Computed properties of Cd4SSeTe2 (Amm2)

Cd4SSeTe2 was built from Cd4SSeTe2 (Pmm2; itself made from Cd2SeTe by substitution) by rearranging the S and Se atoms into a pattern of space group Amm2.

VASP relaxed the cell in PBEsol, with PBE PAW potentials (S, Se, Cd, Te), a 450 eV cutoff, Gaussian smearing of 0.02 eV. That geometry also served for the hybrid HSE06 (VASP) and r2SCAN (VASP). A copy was also relaxed with the machine-learned potential SevenNet-l3i5.

Computing times, on virtual CPUs of a shared Intel Xeon server
Method | k-points | One run
PBEsol (VASP) | 6×4×4 | 1.8 min on 1 CPU
r2SCAN (VASP) | 6×4×4 | 12 min on 1 CPU
HSE06 (VASP) | 3×2×2 | 2.2 min on 2 CPUs
SevenNet-l3i5 | n/a | under 1 s on 1 CPU
One run is the wall time to compute the 8-atom cell from scratch, at fixed geometry with those k-points, plus any analysis of its bands, orbitals and charges, which differs between methods.

Spin-orbit coupling is left out of the properties listed below, though the crystal holds Te. The formation energy's elemental references include the S8 molecule.

The crystal is orthorhombic, Amm2 (No. 38), with a = 4.411 Å, b = 8.824 Å, c = 12.407 Å. Its sites are S 2a (0, 0, 0.7495); Se 2a (0, 0, 0.2522); Cd 4d (0, 0.258, 0.3640), 2b (1/2, 0, 0.1345), 2b (1/2, 0, 0.6403); Te 4e (1/2, 0.251, 0.0007).

Property | Method and value
Band gap (eV) | PBEsol gives 0.39, HSE06 gives 1.38, r2SCAN gives 0.94
Formation energy (eV/atom) | PBEsol gives −0.456, SevenNet-l3i5 gives −0.531
Volume per atom (Å³) | PBEsol gives 30.18, SevenNet-l3i5 gives 31.96
Bulk modulus (GPa) | SevenNet-l3i5 gives 40
Harmonic-mean electron mass (m_e) | PBEsol gives 0.051
Harmonic-mean hole mass (m_e) | PBEsol gives 0.13

In PBEsol the gap is direct.

At 0 K, SevenNet-l3i5 finds no imaginary vibration in a supercell of 16 atoms.